Crystal record: LiYS2 (P3m1)

LiYS2 was built from LiYTe2 (P3m1) by replacing Te by S.

Method
The geometry is from r2SCAN (VASP, 520 eV cutoff) under symmetry constraints. Single-point runs followed with the hybrid HSE06 (VASP) and v2-sregTM (VASP). Values from PBEsol (Quantum ESPRESSO) follow a separate relaxation.

Computing times, on virtual CPUs of a shared Intel Xeon server
Method | k-points | One run
r2SCAN (VASP) | 10×10×5 | not given
PBEsol (Quantum ESPRESSO) | 10×10×5 | 2 min on 1 CPU
v2-sregTM (VASP) | 10×10×5 | not given
HSE06 (VASP) | 5×5×3 | not given
One run is the wall time to compute the 4-atom cell from scratch, at fixed geometry with those k-points, plus any analysis of its bands, orbitals and charges, which differs between methods. Semilocal runs correct the energies, forces and stresses of HSE06 (VASP) for a coarse k-mesh, and a single run's time leaves them out.

The formation energy's elemental references include the S8 molecule. v2-sregTM is a simplified and regularised form of Tao and Mo's meta-GGA. v2-sregTM typically makes a semiconductor's gap 0.9 eV too narrow. The HSE06 k-mesh is coarse, which can put its gap about 0.05 eV off.

Structure
The crystal is trigonal (P3m1). Its primitive cell in fractional coordinates:
a, b, c = 3.956, 3.956, 6.57 Å; α, β, γ = 90°, 90°, 120°
Li 0 0 0.9935
Y 0.3333 0.6667 0.4185
S 0 0 0.6312
S 0.6667 0.3333 0.1691

Li has 4 S at 2.38 to 2.56 Å; Y has 6 S at 2.68 to 2.81 Å.

Stability
At 0 K, r2SCAN finds no imaginary vibration at the zone centre.

Properties
Property | Method and value
Band gap (eV) | r2SCAN gives 3.02, HSE06 gives 3.59, PBEsol gives 2.41, v2-sregTM gives 2.76
Formation energy (eV/atom) | r2SCAN gives −2.131, PBEsol gives −1.889
Volume per atom (Å³) | r2SCAN gives 22.26, PBEsol gives 21.65
Mean static permittivity | PBEsol gives 12.1
Bulk modulus (GPa) | PBEsol gives 48
Harmonic-mean electron mass (m_e) | HSE06 gives 0.881

In r2SCAN the gap is indirect; the valence edge is mainly S p; the conduction edge is mainly Y d. RPA@r2SCAN in the program VASP has no result, as it didn't converge within the allowed steps.

Experiment
A sample of this composition has been made, with a cell that fits R-3m (quoted by Havlák et al., 2015).